Relaxed structures: Y3Ir2Pd

In Y3Ir2Pd, one Pd atom in 4 was replaced by Ni, Cd or Pt. All runs used one cell of 24 atoms, in which the atoms and the lattice relaxed.

Y3Ir2Pd (C2/m), relaxed in r2SCAN:
{"group": "C2/m", "cell": {"a": 4.919, "b": 14.754, "c": 3.367, "beta": 90.02}, "sites": [["Ir", "4h", 0, 0.1648, 0.5], ["Pd", "2d", 0, 0.5, 0.5], ["Y", "2a", 0, 0, 0], ["Y", "4g", 0, 0.3295, 0]]}

Y3Ir2Pd (started in C2/m), relaxed in PBEsol:
{"group": "Cmmm", "cell": {"a": 4.871, "b": 14.606, "c": 3.34}, "sites": [["Ir", "4j", 0, 0.1649, 0.5], ["Pd", "2c", 0, 0.5, 0.5], ["Y", "2a", 0, 0, 0], ["Y", "4i", 0, 0.3297, 0]]}

Y3Ir2Pd (C2/m), relaxed in HSE06:
{"group": "C2/m", "cell": {"a": 4.927, "b": 14.771, "c": 3.345, "beta": 90.06}, "sites": [["Ir", "4h", 0, 0.165, 0.5], ["Pd", "2d", 0, 0.5, 0.5], ["Y", "2a", 0, 0, 0], ["Y", "4g", 0, 0.3292, 0]]}

Y3Ir2Pd (C2/m), relaxed in HSEsol:
{"group": "C2/m", "cell": {"a": 4.883, "b": 14.642, "c": 3.312, "beta": 90.06}, "sites": [["Ir", "4h", 0, 0.1652, 0.5], ["Pd", "2d", 0, 0.5, 0.5], ["Y", "2a", 0, 0, 0], ["Y", "4g", 0, 0.3295, 0]]}

Ni substituting for Pd in Y3Ir2Pd (C2/m), 1 in 4, relaxed in r2SCAN:
{"group": "C2/m", "cell": {"a": 8.322, "b": 14.713, "c": 8.323, "beta": 107.83}, "sites": [["Ir", "4g", 0, 0.335, 0], ["Ir", "4h", 0, 0.1653, 0.5], ["Ir", "8j", 0.2498, 0.165, 0.2495], ["Ni", "2a", 0, 0, 0], ["Pd", "2d", 0, 0.5, 0.5], ["Pd", "4i", 0.2497, 0.5, 0.2508], ["Y", "4i", 0.1225, 0, 0.3707], ["Y", "4i", 0.1294, 0.5, 0.8775], ["Y", "8j", 0.1242, 0.169, 0.8763], ["Y", "8j", 0.125, 0.3299, 0.3746]]}

Ni substituting for Pd in Y3Ir2Pd (C2/m), 1 in 4, relaxed in PBEsol:
{"group": "C2/m", "cell": {"a": 8.253, "b": 14.556, "c": 8.256, "beta": 108.03}, "sites": [["Ir", "4g", 0, 0.3349, 0], ["Ir", "4h", 0, 0.1653, 0.5], ["Ir", "8j", 0.2499, 0.3347, 0.7504], ["Ni", "2a", 0, 0, 0], ["Pd", "2d", 0, 0.5, 0.5], ["Pd", "4i", 0.249, 0.5, 0.2515], ["Y", "4i", 0.1225, 0, 0.3705], ["Y", "4i", 0.1295, 0.5, 0.8775], ["Y", "8j", 0.1241, 0.1687, 0.8763], ["Y", "8j", 0.125, 0.3301, 0.3746]]}

Ni substituting for Pd in Y3Ir2Pd (C2/m), 1 in 4, relaxed in HSE06:
{"group": "C2/m", "cell": {"a": 8.294, "b": 14.729, "c": 8.288, "beta": 107.39}, "sites": [["Ir", "4g", 0, 0.3346, 0], ["Ir", "4h", 0, 0.1652, 0.5], ["Ir", "8j", 0.25, 0.3347, 0.7495], ["Ni", "2d", 0, 0.5, 0.5], ["Pd", "2a", 0, 0, 0], ["Pd", "4i", 0.2496, 0, 0.7509], ["Y", "4i", 0.1224, 0.5, 0.8706], ["Y", "4i", 0.1295, 0, 0.3776], ["Y", "8j", 0.1241, 0.3307, 0.3762], ["Y", "8j", 0.125, 0.1704, 0.8746]]}

Cd substituting for Pd in Y3Ir2Pd (C2/m), 1 in 4, relaxed in r2SCAN:
{"group": "C2/m", "cell": {"a": 8.387, "b": 14.812, "c": 8.386, "beta": 107.84}, "sites": [["Cd", "2a", 0, 0, 0], ["Ir", "4g", 0, 0.3358, 0], ["Ir", "4h", 0, 0.1662, 0.5], ["Ir", "8j", 0.2481, 0.1629, 0.2497], ["Pd", "2d", 0, 0.5, 0.5], ["Pd", "4i", 0.2417, 0, 0.7565], ["Y", "4i", 0.1151, 0.5, 0.8693], ["Y", "4i", 0.1304, 0, 0.3848], ["Y", "8j", 0.1253, 0.3289, 0.3754], ["Y", "8j", 0.1267, 0.1739, 0.8726]]}

Cd substituting for Pd in Y3Ir2Pd (C2/m), 1 in 4, relaxed in PBEsol:
{"group": "C2/m", "cell": {"a": 8.319, "b": 14.653, "c": 8.316, "beta": 108.01}, "sites": [["Cd", "2d", 0, 0.5, 0.5], ["Ir", "4g", 0, 0.3336, 0], ["Ir", "4h", 0, 0.1643, 0.5], ["Ir", "8j", 0.2482, 0.337, 0.7498], ["Pd", "2a", 0, 0, 0], ["Pd", "4i", 0.2421, 0.5, 0.2564], ["Y", "4i", 0.1153, 0, 0.3695], ["Y", "4i", 0.1302, 0.5, 0.8847], ["Y", "8j", 0.1253, 0.1708, 0.8754], ["Y", "8j", 0.1267, 0.3262, 0.3727]]}

Cd substituting for Pd in Y3Ir2Pd (C2/m), 1 in 4, relaxed in HSE06:
{"group": "C2/m", "cell": {"a": 8.335, "b": 14.87, "c": 8.337, "beta": 107.03}, "sites": [["Cd", "2d", 0, 0.5, 0.5], ["Ir", "4g", 0, 0.3338, 0], ["Ir", "4h", 0, 0.1643, 0.5], ["Ir", "8j", 0.2486, 0.3367, 0.7498], ["Pd", "2a", 0, 0, 0], ["Pd", "4i", 0.2407, 0.5, 0.2565], ["Y", "4i", 0.1147, 0, 0.3689], ["Y", "4i", 0.1308, 0.5, 0.885], ["Y", "8j", 0.1254, 0.1714, 0.8754], ["Y", "8j", 0.1265, 0.3257, 0.3728]]}

Pt substituting for Pd in Y3Ir2Pd (C2/m), 1 in 4, relaxed in r2SCAN:
{"group": "C2/m", "cell": {"a": 8.334, "b": 14.755, "c": 8.334, "beta": 107.62}, "sites": [["Ir", "4g", 0, 0.3354, 0], ["Ir", "4h", 0, 0.165, 0.5], ["Ir", "8j", 0.2489, 0.1656, 0.2491], ["Pd", "2a", 0, 0, 0], ["Pd", "4i", 0.2485, 0, 0.7511], ["Pt", "2d", 0, 0.5, 0.5], ["Y", "4i", 0.124, 0.5, 0.8735], ["Y", "4i", 0.1266, 0, 0.3759], ["Y", "8j", 0.1248, 0.3302, 0.3754], ["Y", "8j", 0.1249, 0.1704, 0.8749]]}

Pt substituting for Pd in Y3Ir2Pd (C2/m), 1 in 4, relaxed in PBEsol:
{"group": "C2/m", "cell": {"a": 8.266, "b": 14.601, "c": 8.268, "beta": 107.82}, "sites": [["Ir", "4g", 0, 0.3353, 0], ["Ir", "4h", 0, 0.1651, 0.5], ["Ir", "8j", 0.2491, 0.1656, 0.2493], ["Pd", "2a", 0, 0, 0], ["Pd", "4i", 0.2489, 0, 0.7509], ["Pt", "2d", 0, 0.5, 0.5], ["Y", "4i", 0.1242, 0.5, 0.8737], ["Y", "4i", 0.1264, 0, 0.3757], ["Y", "8j", 0.1249, 0.3304, 0.3754], ["Y", "8j", 0.1249, 0.1702, 0.8749]]}

Pt substituting for Pd in Y3Ir2Pd (C2/m), 1 in 4, relaxed in HSE06:
{"group": "C2/m", "cell": {"a": 8.307, "b": 14.766, "c": 8.302, "beta": 107.26}, "sites": [["Ir", "4g", 0, 0.3347, 0], ["Ir", "4h", 0, 0.1649, 0.5], ["Ir", "8j", 0.2492, 0.3343, 0.7493], ["Pd", "2d", 0, 0.5, 0.5], ["Pd", "4i", 0.2492, 0.5, 0.2504], ["Pt", "2a", 0, 0, 0], ["Y", "4i", 0.1238, 0, 0.3735], ["Y", "4i", 0.1266, 0.5, 0.876], ["Y", "8j", 0.1249, 0.17, 0.8754], ["Y", "8j", 0.1249, 0.3293, 0.3749]]}

Pt substituting for Pd in Y3Ir2Pd (C2/m), 1 in 4, relaxed in HSEsol:
{"group": "C2/m", "cell": {"a": 8.23, "b": 14.635, "c": 8.224, "beta": 107.21}, "sites": [["Ir", "4g", 0, 0.3346, 0], ["Ir", "4h", 0, 0.1651, 0.5], ["Ir", "8j", 0.2493, 0.3342, 0.7493], ["Pd", "2d", 0, 0.5, 0.5], ["Pd", "4i", 0.2494, 0.5, 0.2503], ["Pt", "2a", 0, 0, 0], ["Y", "4i", 0.124, 0, 0.3737], ["Y", "4i", 0.1263, 0.5, 0.8758], ["Y", "8j", 0.1249, 0.1698, 0.8753], ["Y", "8j", 0.1249, 0.3296, 0.3749]]}
